Relaxed structures: RuNi4Al5

Films of RuNi4Al5 with (100) faces were cut to different thicknesses. Each has the bulk's composition, and bare surfaces. Indices refer to the conventional cell of the ordered crystal (C2/m). On the cubic axes of the simpler crystal in which Ni and Ru aren't told apart, (100) is of the type {211}. The in-plane lattice was held at the bulk's, and all atoms relaxed.

The (100) surface of RuNi4Al5 (C2/m), 5.9 Å film, relaxed in r2SCAN:
10
Lattice="4.0713 0 0 0 5.0162 0 0 0 17.7969" pbc="T T F"
Al 2.036 2.55 6.562
Ni 2.036 4.969 6.718
Al 0 0.823 7.636
Ni 0 3.369 7.68
Ru 2.036 1.718 8.898
Al 2.036 4.226 8.898
Ni 0 0.066 10.117
Al 0 2.612 10.16
Ni 2.036 3.482 11.079
Al 2.036 0.885 11.235

The (100) surface of RuNi4Al5 (C2/m), 5.9 Å film, relaxed in PBEsol:
10
Lattice="4.0674 0 0 0 5.0132 0 0 0 17.7969" pbc="T T F"
Al 2.034 2.545 6.552
Ni 2.034 4.963 6.721
Al 0 0.819 7.636
Ni 0 3.362 7.68
Ru 2.034 1.717 8.898
Al 2.034 4.223 8.898
Ni 0 0.071 10.117
Al 0 2.614 10.161
Ni 2.034 3.483 11.076
Al 2.034 0.888 11.245

The (100) surface of RuNi4Al5 (C2/m), 17.8 Å film, relaxed in r2SCAN:
30
Lattice="4.0713 0 0 0 5.0162 0 0 0 29.6331" pbc="T T F"
Al 2.036 2.552 6.567
Ni 2.036 4.959 6.739
Al 0 0.843 7.6
Ni 0 3.396 7.677
Ru 2.036 1.723 8.9
Al 2.036 4.233 8.956
Ni 0 0.122 10.102
Al 0 2.613 10.09
Ni 2.036 3.419 11.235
Al 2.036 0.907 11.299
Al 0 4.244 12.415
Ni 0 1.719 12.487
Ni 2.036 0.031 13.607
Al 2.036 2.55 13.604
Al 0 0.927 14.817
Ru 0 3.435 14.817
Ni 2.036 1.823 16.026
Al 2.036 4.32 16.029
Ni 0 0.136 17.146
Al 0 2.626 17.218
Al 2.036 0.947 18.334
Ni 2.036 3.451 18.398
Ni 0 1.732 19.531
Al 0 4.258 19.543
Ru 2.036 0.131 20.734
Al 2.036 2.637 20.677
Al 0 1.012 22.034
Ni 0 3.474 21.956
Ni 2.036 1.911 22.894
Al 2.036 4.319 23.066

The (100) surface of RuNi4Al5 (C2/m), 17.8 Å film, relaxed in PBEsol:
30
Lattice="4.0674 0 0 0 5.0132 0 0 0 29.6331" pbc="T T F"
Al 2.034 2.529 6.558
Ni 2.034 4.935 6.748
Al 0 0.822 7.602
Ni 0 3.374 7.677
Ru 2.034 1.705 8.9
Al 2.034 4.213 8.963
Ni 0 0.113 10.103
Al 0 2.598 10.089
Ni 2.034 3.399 11.238
Al 2.034 0.892 11.3
Al 0 4.234 12.415
Ni 0 1.713 12.487
Ni 2.034 0.022 13.605
Al 2.034 2.542 13.606
Al 0 0.927 14.817
Ru 0 3.433 14.817
Ni 2.034 1.831 16.028
Al 2.034 4.325 16.027
Ni 0 0.141 17.146
Al 0 2.632 17.219
Al 2.034 0.961 18.333
Ni 2.034 3.467 18.395
Ni 0 1.74 19.531
Al 0 4.268 19.544
Ru 2.034 0.148 20.733
Al 2.034 2.653 20.67
Al 0 1.031 22.031
Ni 0 3.492 21.956
Ni 2.034 1.932 22.886
Al 2.034 4.337 23.075
